Relaxed structures: VTiTaC3

Biaxial strain was applied to VTiTaC3 in the (001) plane. Positive strain is tensile. The atoms and the rest of the lattice relaxed, so that the only stress is the imposed one.

VTiTaC3 (I4mm), -1.6% biaxial strain in the (001) plane, relaxed in PBEsol (VASP):
{"group": "I4mm", "cell": {"a": 3.0, "c": 12.943}, "sites": [["C", "2a", 0, 0, 0.1629], ["C", "2a", 0, 0, 0.5018], ["C", "2a", 0, 0, 0.8351], ["Ta", "2a", 0, 0, 0.3331], ["Ti", "2a", 0, 0, 0.6626], ["V", "2a", 0, 0, 0.0045]]}

VTiTaC3 (I4mm), -0.8% biaxial strain in the (001) plane, relaxed in PBEsol (VASP):
{"group": "I4mm", "cell": {"a": 3.024, "c": 12.903}, "sites": [["C", "2a", 0, 0, 0.1627], ["C", "2a", 0, 0, 0.5019], ["C", "2a", 0, 0, 0.8351], ["Ta", "2a", 0, 0, 0.3332], ["Ti", "2a", 0, 0, 0.6628], ["V", "2a", 0, 0, 0.0043]]}

VTiTaC3 (I4mm), +0.8% biaxial strain in the (001) plane, relaxed in PBEsol (VASP):
{"group": "I4mm", "cell": {"a": 3.073, "c": 12.823}, "sites": [["C", "2a", 0, 0, 0.1625], ["C", "2a", 0, 0, 0.502], ["C", "2a", 0, 0, 0.8351], ["Ta", "2a", 0, 0, 0.3332], ["Ti", "2a", 0, 0, 0.6631], ["V", "2a", 0, 0, 0.004]]}

VTiTaC3 (I4mm), +1.6% biaxial strain in the (001) plane, relaxed in PBEsol (VASP):
{"group": "I4mm", "cell": {"a": 3.097, "c": 12.785}, "sites": [["C", "2a", 0, 0, 0.1624], ["C", "2a", 0, 0, 0.5021], ["C", "2a", 0, 0, 0.8351], ["Ta", "2a", 0, 0, 0.3333], ["Ti", "2a", 0, 0, 0.6633], ["V", "2a", 0, 0, 0.0039]]}

VTiTaC3 (I4mm), +1.6% biaxial strain in the (001) plane, other dimensions held, relaxed in PBEsol (VASP):
{"group": "I4mm", "cell": {"a": 3.097, "c": 12.863}, "sites": [["C", "2a", 0, 0, 0.1625], ["C", "2a", 0, 0, 0.502], ["C", "2a", 0, 0, 0.8351], ["Ta", "2a", 0, 0, 0.3333], ["Ti", "2a", 0, 0, 0.6631], ["V", "2a", 0, 0, 0.0041]]}
